Relaxed structures: AgAlO2

The amount of S in AgAlO2 was varied, by putting it in place of one O atom in cells of 32 and 8 atoms. In each cell the atoms and the lattice relaxed.

AgAlO2 (P63/mmc), relaxed in WC (ABINIT):
{"group": "P6_3/mmc", "cell": {"a": 2.886, "c": 12.202}, "sites": [["Ag", "2c", "1/3", "2/3", 0.25], ["Al", "2a", 0, 0, 0], ["O", "4f", "1/3", "2/3", 0.0785]]}

AgAlO2 (P63/mmc), relaxed in B3PW91 (VASP):
{"group": "P6_3/mmc", "cell": {"a": 2.893, "c": 12.237}, "sites": [["Ag", "2c", "1/3", "2/3", 0.25], ["Al", "2a", 0, 0, 0], ["O", "4f", "1/3", "2/3", 0.0778]]}

AgAlO2 (P63/mmc), relaxed in vdW-DF (SIESTA):
{"group": "P6_3/mmc", "cell": {"a": 2.956, "c": 12.575}, "sites": [["Ag", "2c", "1/3", "2/3", 0.25], ["Al", "2a", 0, 0, 0], ["O", "4f", "1/3", "2/3", 0.0771]]}

S substituting for O in AgAlO2 (P63/mmc), 6.25% S, relaxed in r2SCAN (VASP):
{"group": "P3m1", "cell": {"a": 5.818, "c": 12.506}, "sites": [["Ag", "1a", 0, 0, 0.2809], ["Ag", "1c", "2/3", "1/3", 0.7447], ["Ag", "3d", 0.1669, 0.3339, 0.7487], ["Ag", "3d", 0.5005, 0.0011, 0.2464], ["Al", "1b", "1/3", "2/3", 0.5001], ["Al", "1b", "1/3", "2/3", 0.9978], ["Al", "3d", 0.3359, 0.1679, 0.5042], ["Al", "3d", 0.3478, 0.1739, 0.9904], ["O", "1a", 0, 0, 0.4389], ["O", "1c", "2/3", "1/3", 0.5776], ["O", "1c", "2/3", "1/3", 0.9128], ["O", "3d", 0.1641, 0.3282, 0.9182], ["O", "3d", 0.1692, 0.3384, 0.5799], ["O", "3d", 0.5002, 0.0005, 0.4241], ["O", "3d", 0.5014, 0.0028, 0.0682], ["S", "1a", 0, 0, 0.1069]]}

S substituting for O in AgAlO2 (P63/mmc), 6.25% S, relaxed in PBEsol (Quantum ESPRESSO):
{"group": "P3m1", "cell": {"a": 5.823, "c": 12.455}, "sites": [["Ag", "1a", 0, 0, 0.2802], ["Ag", "1c", "2/3", "1/3", 0.7449], ["Ag", "3d", 0.167, 0.3341, 0.7486], ["Ag", "3d", 0.5006, 0.0012, 0.2466], ["Al", "1b", "1/3", "2/3", 0.4997], ["Al", "1b", "1/3", "2/3", 0.9983], ["Al", "3d", 0.336, 0.168, 0.5041], ["Al", "3d", 0.3475, 0.1737, 0.9904], ["O", "1a", 0, 0, 0.4384], ["O", "1c", "2/3", "1/3", 0.5782], ["O", "1c", "2/3", "1/3", 0.9124], ["O", "3d", 0.1645, 0.329, 0.9176], ["O", "3d", 0.1693, 0.3385, 0.5804], ["O", "3d", 0.5003, 0.0007, 0.4232], ["O", "3d", 0.5014, 0.0028, 0.0696], ["S", "1a", 0, 0, 0.1065]]}

S substituting for O in AgAlO2 (P63/mmc), 6.25% S, relaxed in SCAN+rVV10 (VASP):
{"group": "P3m1", "cell": {"a": 5.796, "c": 12.448}, "sites": [["Ag", "1a", 0, 0, 0.2806], ["Ag", "1c", "2/3", "1/3", 0.7437], ["Ag", "3d", 0.167, 0.334, 0.7492], ["Ag", "3d", 0.5007, 0.0013, 0.2465], ["Al", "1b", "1/3", "2/3", 0.5002], ["Al", "1b", "1/3", "2/3", 0.9981], ["Al", "3d", 0.3358, 0.1679, 0.5041], ["Al", "3d", 0.3479, 0.1739, 0.9902], ["O", "1a", 0, 0, 0.4386], ["O", "1c", "2/3", "1/3", 0.5772], ["O", "1c", "2/3", "1/3", 0.912], ["O", "3d", 0.1643, 0.3286, 0.9181], ["O", "3d", 0.1691, 0.3382, 0.5804], ["O", "3d", 0.5001, 0.0002, 0.4238], ["O", "3d", 0.5015, 0.0031, 0.0685], ["S", "1a", 0, 0, 0.1067]]}

S substituting for O in AgAlO2 (P63/mmc), 6.25% S, relaxed in B3PW91 (VASP):
{"group": "P3m1", "cell": {"a": 5.847, "c": 12.491}, "sites": [["Ag", "1a", 0, 0, 0.2814], ["Ag", "1c", "2/3", "1/3", 0.7447], ["Ag", "3d", 0.167, 0.3339, 0.7487], ["Ag", "3d", 0.5005, 0.0011, 0.2462], ["Al", "1b", "1/3", "2/3", 0.5002], ["Al", "1b", "1/3", "2/3", 0.9977], ["Al", "3d", 0.3359, 0.168, 0.5042], ["Al", "3d", 0.3482, 0.1741, 0.9904], ["O", "1a", 0, 0, 0.4395], ["O", "1c", "2/3", "1/3", 0.5775], ["O", "1c", "2/3", "1/3", 0.9129], ["O", "3d", 0.1639, 0.3278, 0.9182], ["O", "3d", 0.1693, 0.3387, 0.58], ["O", "3d", 0.5002, 0.0004, 0.424], ["O", "3d", 0.5014, 0.0028, 0.0681], ["S", "1a", 0, 0, 0.1069]]}

S substituting for O in AgAlO2 (P63/mmc), 6.25% S, relaxed in HSE06 (VASP):
{"group": "P3m1", "cell": {"a": 5.836, "c": 12.471}, "sites": [["Ag", "1a", 0, 0, 0.2817], ["Ag", "1c", "2/3", "1/3", 0.7447], ["Ag", "3d", 0.167, 0.3339, 0.7487], ["Ag", "3d", 0.5005, 0.001, 0.246], ["Al", "1b", "1/3", "2/3", 0.5001], ["Al", "1b", "1/3", "2/3", 0.9977], ["Al", "3d", 0.336, 0.168, 0.5043], ["Al", "3d", 0.3481, 0.1741, 0.9904], ["O", "1a", 0, 0, 0.4396], ["O", "1c", "2/3", "1/3", 0.5777], ["O", "1c", "2/3", "1/3", 0.9126], ["O", "3d", 0.1639, 0.3278, 0.918], ["O", "3d", 0.1694, 0.3388, 0.5802], ["O", "3d", 0.5002, 0.0005, 0.4238], ["O", "3d", 0.5014, 0.0028, 0.0682], ["S", "1a", 0, 0, 0.1073]]}

S substituting for O in AgAlO2 (P63/mmc), 6.25% S, relaxed in vdW-DF (SIESTA):
{"group": "P3m1", "cell": {"a": 5.978, "c": 12.842}, "sites": [["Ag", "1a", 0, 0, 0.2811], ["Ag", "1c", "2/3", "1/3", 0.7447], ["Ag", "3d", 0.1669, 0.3338, 0.7487], ["Ag", "3d", 0.5005, 0.0011, 0.2464], ["Al", "1b", "1/3", "2/3", 0.5003], ["Al", "1b", "1/3", "2/3", 0.9981], ["Al", "3d", 0.3358, 0.1679, 0.5042], ["Al", "3d", 0.3479, 0.1739, 0.9905], ["O", "1a", 0, 0, 0.4394], ["O", "1c", "2/3", "1/3", 0.5768], ["O", "1c", "2/3", "1/3", 0.9137], ["O", "3d", 0.1637, 0.3274, 0.919], ["O", "3d", 0.1692, 0.3384, 0.5792], ["O", "3d", 0.5002, 0.0004, 0.4251], ["O", "3d", 0.5014, 0.0028, 0.0672], ["S", "1a", 0, 0, 0.1053]]}

S substituting for O in AgAlO2 (P63/mmc), 25% S, relaxed in r2SCAN (VASP):
8
Lattice="3.0086 0 0 -1.5043 2.6055 0 0 0 13.0099" pbc="T T T"
S 0 1.737 1.162
Ag 0 1.737 3.527
O 0 1.737 5.66
Al 0 0 6.577
O 1.504 0.869 7.506
Ag 1.504 0.869 9.626
O 1.504 0.869 11.806
Al 0 0 12.68

S substituting for O in AgAlO2 (P63/mmc), 25% S, relaxed in PBEsol (Quantum ESPRESSO):
8
Lattice="3.0005 0 0 -1.5003 2.5985 0 0 0 12.984" pbc="T T T"
S 0 1.732 1.178
Ag 0 1.732 3.522
O 0 1.732 5.639
Al 0 0 6.564
O 1.5 0.866 7.497
Ag 1.5 0.866 9.605
O 1.5 0.866 11.776
Al 0 0 12.647

S substituting for O in AgAlO2 (P63/mmc), 25% S, relaxed in WC (ABINIT):
8
Lattice="3.004 0 0 -1.502 2.6015 0 0 0 12.9836" pbc="T T T"
S 0 1.734 1.175
Ag 0 1.734 3.526
O 0 1.734 5.643
Al 0 0 6.565
O 1.502 0.867 7.497
Ag 1.502 0.867 9.604
O 1.502 0.867 11.773
Al 0 0 12.642

S substituting for O in AgAlO2 (P63/mmc), 25% S, relaxed in SCAN+rVV10 (VASP):
8
Lattice="2.9961 0 0 -1.4981 2.5947 0 0 0 12.9474" pbc="T T T"
S 0 1.73 1.161
Ag 0 1.73 3.506
O 0 1.73 5.626
Al 0 0 6.543
O 1.498 0.865 7.472
Ag 1.498 0.865 9.586
O 1.498 0.865 11.749
Al 0 0 12.62

S substituting for O in AgAlO2 (P63/mmc), 25% S, relaxed in vdW-DF (SIESTA):
8
Lattice="3.09 0 0 -1.545 2.676 0 0 0 13.4186" pbc="T T T"
S 0 1.784 1.182
Ag 0 1.784 3.645
O 0 1.784 5.846
Al 0 0 6.783
O 1.545 0.892 7.727
Ag 1.545 0.892 9.922
O 1.545 0.892 12.194
Al 0 0 13.084
